Triclinic AuSbCl4 from first principles

This crystal was derived from CuSbCl4 (P-1; itself made from PdBr2 by substitution) by replacing Cu by Au.

We optimised the atoms and lattice with plane-wave PBE+D3(BJ) in VASP, keeping the symmetry.

Computing times, on virtual CPUs of a shared server
Method | k-points | One run
PBE+D3(BJ) (VASP) | 11×5×5 | not given
r2SCAN+D3(BJ) (GPAW) | 11×5×5 | 10 min on 8 CPUs
HSE06 (VASP) | 6×3×3 | not given
One run is the wall time to compute the 6-atom cell from scratch, at fixed geometry with those k-points, plus any analysis of its bands, orbitals and charges, which differs between methods.

The cell's proportions changed by 27% as it relaxed. A machine-learned potential finds that this structure, once disturbed, distorts and gains at least 43 meV per atom. The density of states is a broadened average over interpolated bands, and can be 20% or more from the value at the Fermi level itself.

The crystal is triclinic (P-1). Its primitive cell in extended XYZ format, in Å:
6
Lattice="3.3871 0.0744 -0.0307 -0.0564 7.5125 -0.1325 -1.6721 -1.6894 6.038" pbc="T T T"
Cl -0.091 0.217 4.205
Cl 1.662 2.092 1.63
Cl 1.75 5.681 1.67
Cl -0.003 3.805 4.245
Au 1.665 3.793 -0.082
Sb 1.694 0.037 -0.015

Formation energy (eV/atom): PBE+D3(BJ) gives −0.481
Volume per atom (Å³): PBE+D3(BJ) gives 25.42
Density of states at E_F (states/eV per atom): PBE+D3(BJ) gives 0.68

It has no band gap in PBE+D3(BJ), and the states at the Fermi level are mainly Cl p and Au d.